Relaxed structures from a DFT study of Sb on P's site in BP (F-43m)

They can include metastable forms and reference structures, such as a clean host or a free molecule. Learned potentials proposed many of the starting structures, and made any amorphous part.

A periodic cell (B27P26Sb), relaxed in r2SCAN:
54
Lattice="-6.8043 0 6.8043 0 6.8043 6.8043 -6.8043 6.8043 0" pbc="T T T"
B -2.265 2.267 0.006
B -4.536 4.539 0.007
B -2.264 0.006 2.268
B -4.533 2.271 2.272
B -6.796 4.537 2.268
B -0.11 2.385 2.381
B -4.42 6.689 2.38
P -3.398 3.403 3.397
P -5.656 5.649 3.419
P -7.958 7.953 3.419
B -4.536 0.005 4.539
B -6.798 2.267 4.537
B -9.07 4.538 4.539
B -4.538 4.535 4.541
B -6.799 6.81 4.538
B -9.07 9.07 4.542
B -4.537 9.07 4.537
P -5.664 3.421 5.646
P -10.186 7.946 5.647
P -7.935 5.672 5.664
P -3.4 5.673 5.664
P -5.666 7.94 5.667
P -7.935 10.207 5.666
B -4.434 2.373 6.7
B -0.097 6.702 6.698
B -6.799 4.538 6.812
B -9.071 6.808 6.81
B -4.533 6.805 6.807
B -6.802 9.073 6.807
B -9.07 11.343 6.811
P -7.955 3.423 7.94
P -10.183 5.651 7.94
P -5.668 5.675 7.934
Sb -12.472 7.939 7.945
P -7.934 7.94 7.933
P -3.402 7.941 7.933
P -10.182 10.23 7.923
P -5.667 10.205 7.931
P -7.955 12.454 7.923
B -9.069 4.537 9.071
B -4.537 4.537 9.072
B -6.803 6.806 9.076
B -9.071 9.069 9.073
P -7.936 5.671 10.201
P -10.181 7.926 10.224
P -5.667 7.939 10.198
P -12.482 10.231 10.223
P -7.937 10.209 10.2
P -10.203 12.476 10.2
B -9.067 6.811 11.346
B -13.603 11.342 11.345
P -12.476 12.458 12.449
P -7.952 7.935 12.45
P -10.204 10.208 12.468

A periodic cell (B64P63Sb), relaxed in r2SCAN:
128
Lattice="-9.0723 0 9.0723 0 9.0723 9.0723 -9.0723 9.0723 0" pbc="T T T"
B -2.269 2.265 0.004
B -4.536 4.537 0.001
B -6.807 6.804 0.004
B -2.268 0.003 2.266
B -4.538 2.269 2.269
B -6.804 4.535 2.269
B -2.284 4.553 2.268
B -9.069 6.804 2.266
B -4.52 6.789 2.268
B -0.114 2.383 2.383
B -6.691 8.96 2.381
P -3.405 3.403 3.403
P -5.669 5.667 3.404
P -7.926 7.91 3.43
P -10.234 10.218 3.43
B -4.535 0.001 4.538
B -6.803 2.269 4.535
B -9.072 4.537 4.537
B -4.536 4.536 4.536
B -11.34 6.805 4.536
B -2.268 6.805 4.536
B -9.069 9.076 4.537
B -6.807 11.338 4.537
B -2.284 2.268 4.553
B 0.001 4.553 4.553
B -6.805 6.789 4.553
B -4.52 9.073 4.553
P -5.668 3.403 5.667
P -7.936 5.67 5.671
P -3.402 5.67 5.671
P -10.205 7.939 5.67
P -5.669 7.937 5.674
P -12.474 10.208 5.67
P -7.938 10.206 5.674
P -10.207 12.475 5.674
B -6.807 0.004 6.805
B -9.069 2.265 6.804
B -4.52 2.268 6.788
B -11.34 4.536 6.805
B -2.268 4.536 6.805
B -6.805 4.553 6.788
B -13.609 6.806 6.805
B -9.072 6.804 6.805
B -4.536 6.805 6.805
B 0 6.788 6.788
B -11.341 9.074 6.804
B -6.803 9.072 6.807
B -2.284 9.073 6.788
B -9.072 11.341 6.806
B -4.536 11.341 6.805
B -6.805 13.61 6.804
P -7.926 3.43 7.91
P -10.205 5.669 7.94
P -5.669 5.673 7.937
P -12.474 7.939 7.939
P -7.938 7.938 7.939
P -3.406 7.937 7.937
P -14.714 10.218 7.911
P -10.206 10.206 7.939
P -5.67 10.207 7.939
P -12.471 12.476 7.937
P -7.938 12.474 7.939
P -10.207 14.739 7.937
B -6.69 2.382 8.959
B -0.113 8.959 8.959
B -9.069 4.537 9.076
B -4.519 4.553 9.073
B -11.34 6.804 9.074
B -6.803 6.807 9.072
B -2.284 6.788 9.073
B -13.608 9.076 9.076
B -9.072 9.073 9.073
B -4.538 9.072 9.072
B -11.339 11.341 9.073
B -6.804 11.341 9.073
B -9.073 13.607 9.072
P -10.234 3.43 10.219
P -12.474 5.67 10.209
P -7.937 5.674 10.207
P -14.714 7.91 10.218
P -10.206 7.938 10.206
P -5.67 7.938 10.208
Sb -17.011 10.207 10.206
P -12.471 10.206 10.207
P -7.938 10.206 10.207
P -3.405 10.206 10.207
P -14.713 12.503 10.194
P -10.206 12.474 10.208
P -5.67 12.474 10.207
P -12.474 14.742 10.205
P -7.938 14.738 10.207
P -10.234 16.982 10.195
B -6.807 4.537 11.338
B -9.073 6.807 11.342
B -4.535 6.804 11.341
B -11.339 9.073 11.342
B -6.804 9.073 11.341
B -13.608 11.338 11.338
B -9.072 11.341 11.341
B -11.341 13.61 11.341
P -10.208 5.673 12.476
P -12.471 7.937 12.476
P -7.937 7.938 12.475
P -14.714 10.193 12.503
P -10.206 10.207 12.475
P -5.67 10.206 12.475
P -17.023 12.502 12.503
P -12.474 12.473 12.474
P -7.939 12.474 12.475
P -14.743 14.742 12.474
P -10.205 14.742 12.474
P -12.474 17.011 12.474
B -6.805 6.804 13.61
B -9.073 9.072 13.607
B -11.341 11.341 13.61
B -13.609 13.609 13.608
P -10.208 7.937 14.739
P -12.474 10.204 14.743
P -7.938 10.206 14.739
P -14.743 12.474 14.743
P -10.205 12.473 14.743
P -17.013 14.742 14.743
P -12.474 14.743 14.743
P -14.744 17.011 14.743
P -10.234 10.194 16.983
P -12.474 12.474 17.012
P -14.743 14.742 17.012
P -17.022 16.982 16.983

A periodic cell (B27P26Sb), relaxed in HSE06:
54
Lattice="-6.8043 0 6.8043 0 6.8043 6.8043 -6.8043 6.8043 0" pbc="T T T"
B -2.261 2.267 0.006
B -4.536 4.538 0.006
B -2.262 0.005 2.268
B -4.533 2.267 2.27
B -6.8 4.54 2.267
B -0.102 2.376 2.372
B -4.428 6.699 2.372
P -3.402 3.403 3.396
P -5.654 5.65 3.414
P -7.955 7.955 3.417
B -4.537 0.004 4.54
B -6.799 2.267 4.543
B -9.068 4.537 4.538
B -4.537 4.539 4.54
B -6.798 6.808 4.536
B -9.07 9.069 4.54
B -4.537 9.07 4.537
P -5.657 3.421 5.648
P -10.188 7.949 5.647
P -7.935 5.674 5.665
P -3.399 5.672 5.668
P -5.669 7.94 5.667
P -7.935 10.207 5.665
B -4.442 2.363 6.708
B -0.088 6.713 6.709
B -6.8 4.536 6.809
B -9.073 6.809 6.811
B -4.534 6.807 6.808
B -6.801 9.075 6.808
B -9.069 11.34 6.814
P -7.953 3.423 7.944
P -10.187 5.653 7.943
P -5.667 5.672 7.932
Sb -12.471 7.941 7.945
P -7.934 7.94 7.933
P -3.399 7.939 7.932
P -10.188 10.226 7.919
P -5.667 10.207 7.935
P -7.954 12.458 7.918
B -9.07 4.538 9.072
B -4.536 4.537 9.073
B -6.799 6.806 9.074
B -9.072 9.071 9.071
P -7.934 5.673 10.201
P -10.184 7.926 10.22
P -5.669 7.941 10.201
P -12.485 10.227 10.219
P -7.934 10.205 10.2
P -10.203 12.478 10.2
B -9.071 6.81 11.344
B -13.6 11.342 11.344
P -7.952 7.928 12.452
P -10.203 10.207 12.469
P -12.481 12.46 12.454

A periodic cell (B27P26Sb), relaxed in DD-RSH-CAM:
54
Lattice="-6.8043 0 6.8043 0 6.8043 6.8043 -6.8043 6.8043 0" pbc="T T T"
B -2.261 2.267 0.006
B -4.536 4.538 0.006
B -2.262 0.005 2.268
B -4.533 2.267 2.27
B -6.8 4.54 2.268
B -0.106 2.38 2.375
B -4.425 6.696 2.376
P -3.402 3.403 3.396
P -5.654 5.65 3.414
P -7.955 7.955 3.417
B -4.537 0.004 4.54
B -6.799 2.267 4.544
B -9.068 4.537 4.538
B -4.538 4.539 4.541
B -6.798 6.808 4.536
B -9.07 9.069 4.54
B -4.537 9.07 4.537
P -5.657 3.421 5.647
P -10.188 7.949 5.646
P -7.935 5.674 5.665
P -3.399 5.672 5.668
P -5.669 7.94 5.667
P -7.935 10.207 5.665
B -4.439 2.366 6.705
B -0.091 6.71 6.706
B -6.8 4.536 6.809
B -9.073 6.809 6.811
B -4.534 6.807 6.808
B -6.801 9.075 6.809
B -9.069 11.34 6.814
P -7.954 3.424 7.943
P -10.187 5.652 7.943
P -5.667 5.672 7.931
Sb -12.471 7.94 7.945
P -7.934 7.94 7.933
P -3.399 7.939 7.932
P -10.188 10.227 7.918
P -5.667 10.207 7.935
P -7.954 12.458 7.918
B -9.07 4.538 9.072
B -4.537 4.537 9.073
B -6.799 6.806 9.075
B -9.073 9.071 9.071
P -7.934 5.673 10.201
P -10.183 7.926 10.22
P -5.668 7.941 10.201
P -12.485 10.228 10.22
P -7.934 10.205 10.2
P -10.203 12.478 10.2
B -9.071 6.81 11.344
B -13.599 11.342 11.345
P -7.953 7.929 12.451
P -10.203 10.206 12.469
P -12.48 12.46 12.453
